Relaxed structures: Mg2ZnO3

One point defect at a time was put into Mg2ZnO3: O vacancy (site 2 of 2); Mg vacancy; Zn vacancy. The perfect cell has 30 atoms. Its lattice was held, and the atoms relaxed.

Mg2ZnO3 (Immm), relaxed in PBE (VASP):
{"group": "Immm", "cell": {"a": 3.029, "b": 4.275, "c": 9.073}, "sites": [["Mg", "4i", 0, 0, 0.3343], ["O", "2d", 0, 0.5, 0], ["O", "4j", 0, 0.5, 0.3284], ["Zn", "2a", 0, 0, 0]]}

A neutral O vacancy (site 2 of 2) in Mg2ZnO3 (Immm), 30-atom cell, relaxed in PBE (VASP):
{"group": "C2/m", "cell": {"a": 10.042, "b": 9.073, "c": 7.414, "beta": 119.6}, "sites": [["Mg", "4h", 0, 0.3388, 0.5], ["Mg", "8j", 0.1028, 0.1708, 0.8961], ["Mg", "8j", 0.1999, 0.3355, 0.3039], ["O", "4g", 0, 0.3266, 0], ["O", "4i", 0.0996, 0.5, 0.399], ["O", "4i", 0.2005, 0, 0.8013], ["O", "8j", 0.0984, 0.1722, 0.3996], ["O", "8j", 0.202, 0.3289, 0.8005], ["Zn", "2c", 0, 0, 0.5], ["Zn", "4i", 0.0985, 0.5, 0.8984], ["Zn", "4i", 0.1745, 0, 0.2623]]}

A neutral Mg vacancy in Mg2ZnO3 (Immm), 30-atom cell, spin-polarized, relaxed in PBE (VASP):
29
Lattice="-4.5433 -2.1373 -4.5364 -4.5433 -2.1373 4.5364 -6.0577 4.2745 0" pbc="T T T"
O -7.677 0.006 -4.453
Mg -6.058 0 -3.113
O -6.043 -2.129 -2.988
Mg -9.137 -0.04 -2.993
O -9.087 2.137 -3.017
O -7.57 -0.018 -1.556
O -4.546 0.018 -1.556
Mg -7.616 -2.128 -1.493
Mg -4.548 -2.076 -1.496
O -10.597 0.148 -1.503
Mg -7.567 2.076 -1.496
Zn -9.112 -4.22 -0.023
O -6.043 -2.112 0.025
Zn -12.09 -0.054 -0.023
Zn -9.148 -0.06 -0.048
Zn -2.967 0.06 -0.048
O -9.087 2.137 0.006
O -6.072 2.112 0.025
O -8.981 -2.143 0.083
Zn -6.058 0 0.063
O -7.702 0.017 1.406
O -4.413 -0.017 1.406
Mg -7.522 -2.097 1.543
Mg -4.559 -2.113 1.529
O -10.615 -0.008 1.549
Mg -7.556 2.113 1.529
O -6.062 -2.285 3.034
Mg -9.043 -0.01 3.043
O -9.087 2.137 2.995

A neutral Zn vacancy in Mg2ZnO3 (Immm), 30-atom cell, spin-polarized, relaxed in PBE (VASP):
{"group": "C2/m", "cell": {"a": 10.042, "b": 9.073, "c": 7.414, "beta": 119.6}, "sites": [["Mg", "4g", 0, 0.3258, 0], ["Mg", "8j", 0.0976, 0.1634, 0.3941], ["Mg", "8j", 0.2066, 0.3367, 0.8035], ["O", "2c", 0, 0, 0.5], ["O", "4h", 0, 0.3306, 0.5], ["O", "4i", 0.098, 0.5, 0.8969], ["O", "4i", 0.2137, 0, 0.3224], ["O", "8j", 0.1047, 0.1773, 0.8924], ["O", "8j", 0.1978, 0.3298, 0.298], ["Zn", "4i", 0.0976, 0.5, 0.3946], ["Zn", "4i", 0.1921, 0, 0.8086]]}
